Crystal record: CuMnP (P4/nmm)

The starting structure is that of CuMnAs (P4/nmm), with As replaced by P.

We optimised the atoms and lattice with plane-wave PBE in VASP, keeping the symmetry. We then ran r2SCAN (VASP) on the result. For comparison we relaxed it with the machine-learned potential MACE-MPA-0.

Computing times, on virtual CPUs of a shared server
Method | k-points | One run
PBE (VASP) | 11×11×7 | 2.6 min on 2 CPUs
r2SCAN (VASP) | 11×11×7 | 7.7 min on 8 CPUs
MACE-MPA-0 | n/a | under 1 s on 1 CPU
One run is the wall time to compute the 6-atom cell from scratch, at fixed geometry with those k-points, plus any analysis of its bands, orbitals and charges, which differs between methods.

The density of states is a broadened average over interpolated bands, and can be 20% or more from the value at the Fermi level itself. The formation energy's elemental references include antiferromagnetic fcc Mn and orthorhombic P. Bulk CuMnP was computed with one antiparallel order, which can lower its symmetry. At its relaxed geometry under PBE, the parallel order ends about 195 meV per magnetic atom higher, and no other order was tried.

Tetragonal, P4/nmm (No. 129, origin choice 1), with a = 3.488 Å, c = 6.169 Å
P 2c (1/2, 0, 0.224)
Mn 2c (0, 1/2, 0.140)
Cu 2b (0, 0, 1/2)

Method | Formation energy (eV/atom) | Volume per atom (Å³) | Bulk modulus (GPa) | Density of states at E_F (states/eV per atom)
PBE | −0.263 | 12.51 | n/a | 0.30
MACE-MPA-0 | −0.222 | 11.60 | 86 | n/a
r2SCAN | n/a | n/a | n/a | 0.17

It has no band gap in PBE, and the states at the Fermi level are mainly Mn d.

A sample of this composition has been made, with a cell that fits Pnma (quoted by Maca et al., 2011).

At 0 K, MACE-MPA-0 finds no imaginary vibration in a supercell of 24 atoms.